Relaxed structures: WTe2

The amount of Se in a sheet of WTe2 was varied, by putting it in place of one Te atom in cells of 36, 21 and 12 atoms. In each cell the atoms and the in-plane lattice relaxed.

A sheet of WTe2, relaxed in HSE06:
3
Lattice="3.5193 0 0 -1.7596 3.0478 0 0 0 16.6549" pbc="T T F"
Te 0 2.032 6.532
W 0 0 8.327
Te 0 2.032 10.123

A sheet of WTe2, relaxed in HISS+SOC:
3
Lattice="3.513 0 0 -1.7565 3.0424 0 0 0 16.6549" pbc="T T F"
Te 0 2.028 6.543
W 0 0 8.327
Te 0 2.028 10.112

Se substituting for Te in a sheet of WTe2, 4.17% Se, relaxed in HSE06:
36
Lattice="10.5278 6.0782 0 -10.5278 6.0782 0 0 0 16.6549" pbc="T T F"
Te 0 2.026 6.446
Te -3.508 2.027 6.542
Te 3.508 2.027 6.542
Te -8.775 5.065 6.542
Te -5.261 5.063 6.532
Te -1.755 5.064 6.542
Te 1.755 5.064 6.542
Te 5.261 5.063 6.532
Te 8.775 5.065 6.542
Te 0 8.108 6.532
Te -3.509 8.104 6.555
Te 3.509 8.104 6.555
W 0 0.061 8.314
W -1.702 3.009 8.314
W 1.702 3.009 8.314
W -5.258 3.052 8.344
W 5.258 3.052 8.344
W -7.011 6.074 8.335
W -3.517 6.066 8.344
W 0 6.087 8.335
W 3.517 6.066 8.344
W 7.011 6.074 8.335
W -1.74 9.116 8.344
W 1.74 9.116 8.344
Se 0 2.026 9.906
Te -3.475 2.03 10.123
Te 3.475 2.03 10.123
Te -1.741 5.034 10.123
Te 1.741 5.034 10.123
Te -8.794 5.092 10.123
Te 8.794 5.092 10.123
Te -3.509 8.104 10.137
Te 3.509 8.104 10.137
Te -5.268 5.068 10.152
Te 5.268 5.068 10.152
Te 0 8.099 10.152

Se substituting for Te in a sheet of WTe2, 4.17% Se, relaxed in PBEsol:
36
Lattice="10.4569 6.0373 0 -10.4569 6.0373 0 0 0 16.6549" pbc="T T F"
Te 0 2.012 6.435
Te -3.485 2.014 6.526
Te 3.485 2.014 6.526
Te -5.225 5.029 6.52
Te -1.744 5.03 6.526
Te 1.744 5.03 6.526
Te 5.225 5.029 6.52
Te -3.486 8.05 6.537
Te 3.486 8.05 6.537
Te 0 8.053 6.52
Te -1.741 11.068 6.526
Te 1.741 11.068 6.526
W 0 0.057 8.315
W -5.224 3.027 8.344
W -1.694 2.99 8.315
W 1.694 2.99 8.315
W 5.224 3.027 8.344
W -6.967 6.035 8.334
W -3.491 6.029 8.344
W 0 6.042 8.334
W 3.491 6.029 8.344
W 6.967 6.035 8.334
W -1.733 9.056 8.344
W 1.733 9.056 8.344
Se 0 2.012 9.917
Te -3.453 2.017 10.139
Te 3.453 2.017 10.139
Te -1.731 5.001 10.139
Te 1.731 5.001 10.139
Te -8.734 5.057 10.139
Te 8.734 5.057 10.139
Te -5.233 5.034 10.163
Te 5.233 5.034 10.163
Te -3.486 8.05 10.154
Te 0 8.044 10.163
Te 3.486 8.05 10.154

Se substituting for Te in a sheet of WTe2, 4.17% Se, relaxed in r2SCAN:
36
Lattice="10.6491 6.1482 0 -10.6491 6.1482 0 0 0 16.6549" pbc="T T F"
Te 0 2.049 6.443
Te -3.549 2.051 6.544
Te 3.549 2.051 6.544
Te -8.876 5.124 6.544
Te -5.322 5.122 6.537
Te -1.776 5.122 6.544
Te 1.776 5.122 6.544
Te 5.322 5.122 6.537
Te 8.876 5.124 6.544
Te 0 8.201 6.537
Te -3.55 8.198 6.558
Te 3.55 8.198 6.558
W 0 0.063 8.312
W -1.72 3.043 8.312
W 1.72 3.043 8.312
W -5.318 3.086 8.345
W 5.318 3.086 8.345
W -7.094 6.145 8.335
W -3.557 6.137 8.345
W 3.557 6.137 8.345
W 7.094 6.145 8.335
W 0 6.154 8.335
W -1.761 9.222 8.345
W 1.761 9.222 8.345
Se 0 2.049 9.898
Te -3.514 2.054 10.121
Te 3.514 2.054 10.121
Te -5.33 5.126 10.149
Te -1.761 5.09 10.121
Te 1.761 5.09 10.121
Te 5.33 5.126 10.149
Te -8.896 5.152 10.121
Te 8.896 5.152 10.121
Te -3.55 8.198 10.136
Te 0 8.192 10.149
Te 3.55 8.198 10.136

Se substituting for Te in a sheet of WTe2, 4.17% Se, relaxed in HISS+SOC:
36
Lattice="10.4943 6.0589 0 -10.4943 6.0589 0 0 0 16.6549" pbc="T T F"
Te 0 2.02 6.448
Te -5.244 5.047 6.534
Te 5.244 5.047 6.534
Te 0 8.082 6.534
Te -3.497 2.021 6.554
Te 3.497 2.021 6.554
Te -8.747 5.05 6.554
Te -1.749 5.048 6.554
Te 1.749 5.048 6.554
Te 8.747 5.05 6.554
Te -3.498 8.079 6.568
Te 3.498 8.079 6.568
W 0 0.069 8.313
W -1.689 2.995 8.313
W 1.689 2.995 8.313
W -5.24 3.052 8.344
W 5.24 3.052 8.344
W -6.981 6.05 8.335
W -3.514 6.042 8.344
W 3.514 6.042 8.344
W 6.981 6.05 8.335
W 0 6.077 8.335
W -1.727 9.083 8.344
W 1.727 9.083 8.344
Se 0 2.02 9.904
Te -3.464 2.023 10.111
Te 3.464 2.023 10.111
Te -1.735 5.017 10.111
Te 1.735 5.017 10.111
Te -8.766 5.077 10.111
Te 8.766 5.077 10.111
Te -3.498 8.079 10.124
Te 3.498 8.079 10.124
Te -5.251 5.051 10.151
Te 5.251 5.051 10.151
Te 0 8.074 10.151

Se substituting for Te in a sheet of WTe2, 7.14% Se, relaxed in HSE06:
21
Lattice="7.003 6.0647 0 -8.7537 3.0324 0 0 0 16.6549" pbc="T T F"
Te -3.498 2.019 6.545
Te 0 2.022 6.466
Te -5.254 5.059 6.548
Te -1.754 5.05 6.548
Te 1.746 5.052 6.545
Te 5.257 5.053 6.548
Te 0.001 8.091 6.545
W 0.003 0.051 8.328
W -5.248 3.036 8.345
W -1.709 3.004 8.328
W 1.705 3.01 8.328
W -0.005 6.067 8.345
W 3.502 6.059 8.345
W -3.501 6.065 8.354
Se 0 2.022 9.916
Te -3.478 2.022 10.139
Te -1.743 5.026 10.142
Te 1.739 5.033 10.139
Te -5.281 5.061 10.142
Te 5.273 5.075 10.142
Te -0.012 8.107 10.139

Se substituting for Te in a sheet of WTe2, 7.14% Se, relaxed in PBEsol:
21
Lattice="6.9556 6.0238 0 -8.6945 3.0119 0 0 0 16.6549" pbc="T T F"
Te -3.475 2.006 6.529
Te 0 2.008 6.454
Te -5.218 5.025 6.533
Te -1.743 5.016 6.533
Te 1.736 5.018 6.529
Te 5.221 5.018 6.533
Te 0 8.035 6.529
W 0.003 0.049 8.329
W -5.213 3.014 8.345
W -1.698 2.985 8.329
W 1.695 2.99 8.329
W -0.004 6.026 8.345
W 3.478 6.02 8.345
W -3.478 6.024 8.354
Se 0 2.008 9.929
Te -3.456 2.01 10.154
Te -5.244 5.027 10.157
Te -1.731 4.992 10.157
Te 1.73 5 10.154
Te 5.237 5.04 10.157
Te -0.013 8.049 10.154

Se substituting for Te in a sheet of WTe2, 7.14% Se, relaxed in r2SCAN:
21
Lattice="7.083 6.1341 0 -8.8538 3.067 0 0 0 16.6549" pbc="T T F"
Te -3.538 2.043 6.548
Te 0 2.045 6.463
Te 1.767 5.11 6.548
Te 0 8.183 6.548
Te -5.314 5.117 6.552
Te -1.774 5.108 6.552
Te 5.318 5.111 6.552
W 0.003 0.054 8.327
W -1.726 3.037 8.327
W 1.723 3.043 8.327
W -5.309 3.07 8.346
W -0.005 6.136 8.346
W 3.543 6.129 8.346
W -3.542 6.134 8.355
Se 0 2.045 9.91
Te -3.517 2.046 10.137
Te -5.342 5.119 10.14
Te -1.763 5.082 10.14
Te 1.76 5.089 10.137
Te 5.334 5.134 10.14
Te -0.014 8.199 10.137

Se substituting for Te in a sheet of WTe2, 7.14% Se, relaxed in HISS+SOC:
21
Lattice="6.9867 6.0506 0 -8.7333 3.0253 0 0 0 16.6549" pbc="T T F"
Te 0 2.017 6.474
Te -3.489 2.014 6.555
Te -5.242 5.047 6.558
Te -1.75 5.038 6.558
Te 1.742 5.04 6.555
Te 5.246 5.041 6.558
Te 0.001 8.073 6.555
W 0.004 0.053 8.328
W -5.235 3.029 8.345
W -1.703 2.996 8.328
W 1.699 3.002 8.328
W 3.494 6.045 8.345
W -0.005 6.053 8.345
W -3.493 6.051 8.354
Se 0 2.017 9.908
Te -3.469 2.017 10.129
Te -5.269 5.05 10.132
Te -1.739 5.013 10.132
Te 1.734 5.021 10.129
Te 5.261 5.064 10.132
Te -0.012 8.089 10.129

Se substituting for Te in a sheet of WTe2, 12.5% Se, relaxed in HSE06:
12
Lattice="6.9774 0 0 -3.4887 6.0426 0 0 0 16.6549" pbc="T T F"
Te 0 2.014 6.49
Te 3.489 2.02 6.554
Te -1.75 5.032 6.554
Te 1.75 5.032 6.554
W 0 0.039 8.347
W 3.489 0 8.349
W -1.71 3.002 8.347
W 1.71 3.002 8.347
Se 0 2.014 9.935
Te 3.489 2.018 10.151
Te -1.747 5.034 10.151
Te 1.747 5.034 10.151

Se substituting for Te in a sheet of WTe2, 12.5% Se, relaxed in PBEsol:
12
Lattice="6.9312 0 0 -3.4656 6.0026 0 0 0 16.6549" pbc="T T F"
Te 0 2.001 6.473
Te 3.466 2.008 6.539
Te -1.739 4.999 6.539
Te 1.739 4.999 6.539
W 0 0.042 8.349
W 3.466 0 8.347
W -1.696 2.98 8.349
W 1.696 2.98 8.349
Se 0 2.001 9.951
Te 3.466 2.005 10.165
Te -1.736 5 10.165
Te 1.736 5 10.165

Se substituting for Te in a sheet of WTe2, 12.5% Se, relaxed in r2SCAN:
12
Lattice="7.0546 0 0 -3.5273 6.1095 0 0 0 16.6549" pbc="T T F"
Te 0 2.036 6.485
Te 3.527 2.043 6.558
Te -1.77 5.088 6.558
Te 1.77 5.088 6.558
W 0 0.045 8.347
W 3.527 0 8.35
W -1.725 3.032 8.347
W 1.725 3.032 8.347
Se 0 2.036 9.932
Te 3.527 2.041 10.149
Te -1.768 5.089 10.149
Te 1.768 5.089 10.149

Se substituting for Te in a sheet of WTe2, 12.5% Se, relaxed in HISS+SOC:
12
Lattice="6.9629 0 0 -3.4814 6.03 0 0 0 16.6549" pbc="T T F"
Te 0 2.01 6.498
Te 3.481 2.016 6.565
Te -1.746 5.022 6.565
Te 1.746 5.022 6.565
W 0 0.041 8.347
W 3.481 0 8.349
W -1.705 2.994 8.347
W 1.705 2.994 8.347
Se 0 2.01 9.925
Te 3.481 2.014 10.14
Te -1.744 5.023 10.14
Te 1.744 5.023 10.14
